Relaxed structures: La2Cu3MnGe4

One point defect at a time was put into La2Cu3MnGe4: Mn-on-Ge antisite (site 1 of 3); La vacancy. The perfect cell has 30 atoms. Its lattice was held, and the atoms relaxed.

La2Cu3MnGe4 (P-4m2), spin-polarized, relaxed in r2SCAN:
{"group": "P-4m2", "cell": {"a": 4.263, "c": 10.223}, "sites": [["Cu", "1b", 0.5, 0.5, 0], ["Cu", "2g", 0, 0.5, 0.3761], ["Ge", "1c", 0.5, 0.5, 0.5], ["Ge", "1d", 0, 0, 0.5], ["Ge", "2g", 0, 0.5, 0.1358], ["La", "2g", 0, 0.5, 0.7437], ["Mn", "1a", 0, 0, 0]]}

La2Cu3MnGe4 (P-4m2), spin-polarized, relaxed in PBEsol:
{"group": "P-4m2", "cell": {"a": 4.215, "c": 10.053}, "sites": [["Cu", "1b", 0.5, 0.5, 0], ["Cu", "2g", 0, 0.5, 0.3743], ["Ge", "1c", 0.5, 0.5, 0.5], ["Ge", "1d", 0, 0, 0.5], ["Ge", "2g", 0, 0.5, 0.1324], ["La", "2g", 0, 0.5, 0.7458], ["Mn", "1a", 0, 0, 0]]}

La2Cu3MnGe4 (P-4m2), spin-polarized, relaxed in r2SCAN+rVV10:
{"group": "P-4m2", "cell": {"a": 4.246, "c": 10.176}, "sites": [["Cu", "1b", 0.5, 0.5, 0], ["Cu", "2g", 0, 0.5, 0.376], ["Ge", "1c", 0.5, 0.5, 0.5], ["Ge", "1d", 0, 0, 0.5], ["Ge", "2g", 0, 0.5, 0.1357], ["La", "2g", 0, 0.5, 0.7439], ["Mn", "1a", 0, 0, 0]]}

A neutral Mn-on-Ge antisite (site 1 of 3) in La2Cu3MnGe4 (P-4m2), 30-atom cell, spin-polarized, relaxed in r2SCAN:
{"group": "C222", "cell": {"a": 6.028, "b": 18.085, "c": 10.223}, "sites": [["Cu", "2a", 0, 0, 0], ["Cu", "4g", 0, 0.3321, 0], ["Cu", "4k", 0.25, 0.25, 0.6178], ["Cu", "8l", 0.2405, 0.4165, 0.3713], ["Ge", "2c", 0, 0.5, 0.5], ["Ge", "4h", 0, 0.1591, 0.5], ["Ge", "4h", 0, 0.3347, 0.5], ["Ge", "4k", 0.25, 0.25, 0.8611], ["Ge", "8l", 0.2486, 0.0833, 0.1342], ["La", "4k", 0.25, 0.25, 0.2594], ["La", "8l", 0.2485, 0.4153, 0.7488], ["Mn", "2b", 0, 0.5, 0], ["Mn", "2d", 0, 0, 0.5], ["Mn", "4g", 0, 0.1681, 0]]}

A neutral Mn-on-Ge antisite (site 1 of 3) in La2Cu3MnGe4 (P-4m2), 30-atom cell, spin-polarized, relaxed in PBEsol:
{"group": "C222", "cell": {"a": 5.961, "b": 17.884, "c": 10.053}, "sites": [["Cu", "2a", 0, 0, 0], ["Cu", "4g", 0, 0.3321, 0], ["Cu", "4k", 0.25, 0.25, 0.6195], ["Cu", "8l", 0.242, 0.417, 0.3704], ["Ge", "2c", 0, 0.5, 0.5], ["Ge", "4h", 0, 0.1593, 0.5], ["Ge", "4h", 0, 0.3343, 0.5], ["Ge", "4k", 0.25, 0.25, 0.8642], ["Ge", "8l", 0.2491, 0.0835, 0.1307], ["La", "4k", 0.25, 0.25, 0.2574], ["La", "8l", 0.2498, 0.416, 0.749], ["Mn", "2b", 0, 0.5, 0], ["Mn", "2d", 0, 0, 0.5], ["Mn", "4g", 0, 0.1681, 0]]}

A neutral Mn-on-Ge antisite (site 1 of 3) in La2Cu3MnGe4 (P-4m2), 30-atom cell, spin-polarized, relaxed in r2SCAN+rVV10:
{"group": "C222", "cell": {"a": 6.005, "b": 18.015, "c": 10.176}, "sites": [["Cu", "2a", 0, 0, 0], ["Cu", "4g", 0, 0.3321, 0], ["Cu", "4k", 0.25, 0.25, 0.618], ["Cu", "8l", 0.2407, 0.4165, 0.3713], ["Ge", "2c", 0, 0.5, 0.5], ["Ge", "4h", 0, 0.1593, 0.5], ["Ge", "4h", 0, 0.3346, 0.5], ["Ge", "4k", 0.25, 0.25, 0.8612], ["Ge", "8l", 0.2487, 0.0833, 0.1341], ["La", "4k", 0.25, 0.25, 0.2591], ["La", "8l", 0.2487, 0.4155, 0.7486], ["Mn", "2b", 0, 0.5, 0], ["Mn", "2d", 0, 0, 0.5], ["Mn", "4g", 0, 0.168, 0]]}

A neutral La vacancy in La2Cu3MnGe4 (P-4m2), 30-atom cell, spin-polarized, relaxed in r2SCAN:
29
Lattice="-4.2628 -4.2628 0 -8.5256 4.2628 0 0 0 -10.2232" pbc="T T T"
Cu -6.394 -2.131 -10.221
Mn -8.528 0.062 -10.158
Mn -8.524 4.201 -10.158
Ge -10.657 0 -8.842
Ge -6.376 -0.001 -8.832
Ge -2.149 0.001 -8.832
La -4.233 -2.165 -7.604
La -8.556 -2.098 -7.604
Cu -10.657 0 -6.407
Cu -6.393 -0.003 -6.387
Cu -2.132 0.003 -6.387
Ge -8.529 0.045 -5.153
Ge -10.604 2.127 -5.167
Ge -6.447 2.136 -5.167
Ge -8.522 4.218 -5.153
Ge -6.394 -2.131 -5.099
Ge -4.263 0 -5.097
Cu -4.239 -2.157 -3.843
Cu -8.55 -2.106 -3.843
Cu -8.526 2.131 -3.809
La -10.657 0 -2.604
La -6.4 0.006 -2.609
La -2.125 -0.006 -2.609
Ge -8.521 -2.114 -1.369
Ge -4.267 -2.149 -1.369
Ge -8.526 2.131 -1.39
Mn -4.263 0 -0.003
Cu -10.654 2.13 -0.004
Cu -6.398 2.133 -0.004

A neutral La vacancy in La2Cu3MnGe4 (P-4m2), 30-atom cell, spin-polarized, relaxed in PBEsol:
29
Lattice="-4.215 -4.215 0 -8.4303 4.2153 0 0 0 -10.0529" pbc="T T T"
Cu -6.323 -2.107 -10.049
Mn -8.433 0.038 -10.008
Mn -8.427 4.178 -10.008
Ge -10.538 0 -8.742
Ge -6.309 0.002 -8.727
Ge -2.121 -0.002 -8.727
La -8.447 -2.083 -7.492
La -4.198 -2.132 -7.492
Cu -10.538 0 -6.328
Cu -6.324 -0.003 -6.301
Cu -2.106 0.003 -6.301
Ge -8.436 0.036 -5.061
Ge -10.493 2.102 -5.08
Ge -6.368 2.113 -5.08
Ge -8.425 4.18 -5.061
Ge -6.323 -2.107 -5.01
Ge -4.215 0 -5.012
Cu -8.454 -2.085 -3.758
Cu -4.191 -2.129 -3.758
Cu -8.43 2.108 -3.725
La -10.538 0 -2.542
La -6.327 0.005 -2.542
La -2.104 -0.005 -2.542
Ge -8.428 -2.098 -1.307
Ge -4.217 -2.117 -1.307
Ge -8.43 2.108 -1.322
Mn -4.215 0 -0.006
Cu -10.53 2.11 -0.004
Cu -6.331 2.106 -0.004

A neutral La vacancy in La2Cu3MnGe4 (P-4m2), 30-atom cell, spin-polarized, relaxed in r2SCAN+rVV10:
29
Lattice="-4.2461 -4.2461 0 -8.4922 4.2461 0 0 0 -10.1757" pbc="T T T"
Cu -6.369 -2.123 -10.173
Mn -8.496 0.061 -10.11
Mn -8.489 4.185 -10.11
Ge -10.615 0 -8.798
Ge -6.354 0.002 -8.792
Ge -2.139 -0.002 -8.792
La -4.219 -2.155 -7.569
La -8.52 -2.091 -7.569
Cu -10.615 0 -6.377
Cu -6.369 -0.002 -6.359
Cu -2.123 0.002 -6.359
Ge -6.369 -2.123 -5.076
Ge -8.495 0.047 -5.13
Ge -4.246 0 -5.074
Ge -10.56 2.119 -5.144
Ge -6.425 2.127 -5.144
Ge -8.489 4.199 -5.13
Cu -8.518 -2.097 -3.826
Cu -4.221 -2.149 -3.826
Cu -8.492 2.123 -3.787
La -10.615 0 -2.593
La -6.375 0.006 -2.597
La -2.118 -0.006 -2.597
Ge -8.488 -2.105 -1.362
Ge -4.25 -2.141 -1.362
Ge -8.492 2.123 -1.381
Mn -4.246 0 -0.004
Cu -10.612 2.12 -0.003
Cu -6.372 2.126 -0.003
